Relaxed structures: Ti3VO8

One point defect at a time was put into Ti3VO8: O vacancy (site 6 of 8); Ti vacancy (site 1 of 3). The perfect cell has 24 atoms. Its lattice was held, and the atoms relaxed.

A neutral O vacancy (site 6 of 8) in Ti3VO8 (Pm), 24-atom cell, spin-polarized, relaxed in PBE (VASP):
23
Lattice="5.9429 -3.7462 0.0433 -5.9429 -3.7462 -0.0433 -0.0663 -3.7462 -9.0337" pbc="T T T"
O -2.604 -7.496 -8.278
O 3.095 -7.496 -8.306
Ti -3.028 -5.608 -7.774
Ti 2.915 -5.638 -7.731
O 1.359 -9.377 -6.834
O 1.359 -5.615 -6.834
O 4.301 -5.728 -6.557
O -1.642 -5.518 -6.6
V -0.081 -9.385 -5.749
V -0.081 -5.607 -5.749
O -0.269 -7.496 -5.348
O -0.035 -3.75 -5.266
O 0.214 -5.66 -3.775
O 0.214 -1.84 -3.775
Ti -0.146 -7.496 -3.449
Ti 0.043 -3.75 -3.338
O -1.484 -3.75 -2.308
O 1.525 -3.75 -2.332
O 4.466 -3.75 -2.151
Ti 2.926 -3.75 -1.197
Ti -2.833 -3.75 -1.11
O 2.645 -5.678 -0.758
O -3.298 -5.568 -0.802

A neutral Ti vacancy (site 1 of 3) in Ti3VO8 (Pm), 24-atom cell, spin-polarized, relaxed in PBE (VASP):
23
Lattice="5.9429 -3.7462 0.0433 -5.9429 -3.7462 -0.0433 -0.0663 -3.7462 -9.0337" pbc="T T T"
O 3.358 -7.492 -8.092
O -2.838 -7.492 -7.997
Ti -3.087 -5.684 -7.883
Ti 2.856 -5.555 -7.84
O -1.415 -9.405 -6.767
O -1.415 -5.58 -6.767
O 1.397 -9.28 -6.706
O 1.397 -5.705 -6.706
V -0.074 -9.361 -5.781
V -0.074 -5.624 -5.781
O 0.075 -3.746 -5.451
O -0.057 -7.492 -5.386
O -0.325 -5.576 -3.92
O -0.325 -1.916 -3.92
Ti 0.079 -3.746 -3.355
Ti -0.056 -7.492 -3.303
O 1.757 -3.746 -2.769
O 1.482 -7.492 -2.69
O 4.547 -3.746 -1.912
O -0.762 -3.746 -1.754
Ti 2.897 -3.746 -1.29
O 2.358 -5.357 -0.502
O 2.358 -2.135 -0.502
